Relaxed structures: CdSnAs2

In CdSnAs2, one Cd atom in 8 was replaced by Gd or Er. All runs used one cell of 32 atoms, in which the atoms and the lattice relaxed.

Gd substituting for Cd in CdSnAs2 (I-42d), 1 in 8, spin-polarized, relaxed in PBEsol:
{"group": "I-4", "cell": {"a": 8.718, "c": 24.051}, "sites": [["As", "8g", 0.0001, 0.7496, 0.6875], ["As", "8g", 0.0005, 0.7502, 0.9378], ["As", "8g", 0.0034, 0.2476, 0.1889], ["As", "8g", 0.0056, 0.2623, 0.4335], ["Cd", "2a", 0, 0, 0], ["Cd", "2c", 0, 0.5, 0.25], ["Cd", "2d", 0, 0.5, 0.75], ["Cd", "8g", 0.248, 0.7494, 0.8746], ["Gd", "2b", 0, 0, 0.5], ["Sn", "4e", 0, 0, 0.2513], ["Sn", "4f", 0, 0.5, 0.5006], ["Sn", "8g", 0.243, 0.2466, 0.8725]]}

Gd substituting for Cd in CdSnAs2 (I-42d), 1 in 8, spin-polarized, relaxed in r2SCAN:
{"group": "I-4", "cell": {"a": 8.772, "c": 24.155}, "sites": [["As", "8g", 0.0011, 0.2462, 0.1888], ["As", "8g", 0.0015, 0.7515, 0.6876], ["As", "8g", 0.0015, 0.2513, 0.9377], ["As", "8g", 0.0061, 0.2628, 0.4338], ["Cd", "2a", 0, 0, 0], ["Cd", "2c", 0, 0.5, 0.25], ["Cd", "2d", 0, 0.5, 0.75], ["Cd", "8g", 0.2471, 0.7498, 0.8743], ["Gd", "2b", 0, 0, 0.5], ["Sn", "4e", 0, 0, 0.2511], ["Sn", "4f", 0, 0.5, 0.5006], ["Sn", "8g", 0.2437, 0.2473, 0.8726]]}
